Hg7S5SeTe (R3m)

This crystal was derived from Pb7S5SeTe (R3m; itself made from PbS by substitution) by replacing Pb by Ge, then replacing Ge by Hg.

Structure relaxed by PBEsol in our DFT code. Also run on that structure: the hybrid HSE06 (our DFT code). Relaxed separately: the machine-learned potential MACE-MPA-0.

Computing times, on virtual CPUs of a shared AMD EPYC server
Method | k-points | One run
PBEsol (our DFT code) | 8×8×8 | 4.2 min on 1 CPU
r2SCAN (VASP) | 8×8×8 | not given
mBEEF (VASP) | 8×8×8 | not given
HSE06 (our DFT code) | 8×8×8 | 3.2 min on 16 CPUs
MACE-MPA-0 | n/a | under 1 s on 1 CPU
One run is the wall time to compute the 14-atom cell from scratch, at fixed geometry with those k-points, plus any analysis of its bands, orbitals and charges, which differs between methods.

A machine-learned potential finds that this structure, once disturbed, distorts and gains at least 152 meV per atom. The formation energy's elemental references include the S8 molecule. HSE06 tends to make a metal's bands too wide and its moments too large, so a GGA is often nearer to measurement. The density of states is a broadened average over interpolated bands, and can be 20% or more from the value at the Fermi level itself.

The crystal is trigonal (R3m). Its primitive cell in POSCAR format:
Hg7S5SeTe
1.0
-1.9578 3.391 0
1.9578 3.391 0
-1.9578 -1.1303 -22.7324
S Se Te Hg
5 1 1 7
Direct
0.6464 0.7071 0.0607
0.2122 0.5756 0.3633
0.7838 0.4325 0.6487
0.0714 0.8572 0.7859
0.3589 0.2821 0.9232
0.4978 0.0044 0.5066
0.9294 0.1412 0.2118
0.0037 0.9926 0.9889
0.2914 0.4172 0.1258
0.5676 0.8647 0.2971
0.8553 0.2895 0.4342
0.1393 0.7213 0.582
0.4273 0.1455 0.7182
0.7155 0.5691 0.8536

Method | Formation energy (eV/atom) | Volume per atom (Å³) | Density of states within 0.4 eV of E_F (states/eV per atom)
PBEsol | −0.077 | 21.56 | 0.36
HSE06 | n/a | n/a | 0.26
MACE-MPA-0 | 0.018 | 23.35 | n/a

It has no band gap in PBEsol. It has none in HSE06 either. With 11×11×11 k-points in place of 8×8×8, PBEsol gives a density of states within 0.4 eV of E_F of 0.41 states/eV per atom.

At 0 K, MACE-MPA-0 finds it unstable, with imaginary vibration at the zone centre (down to 130i cm⁻¹).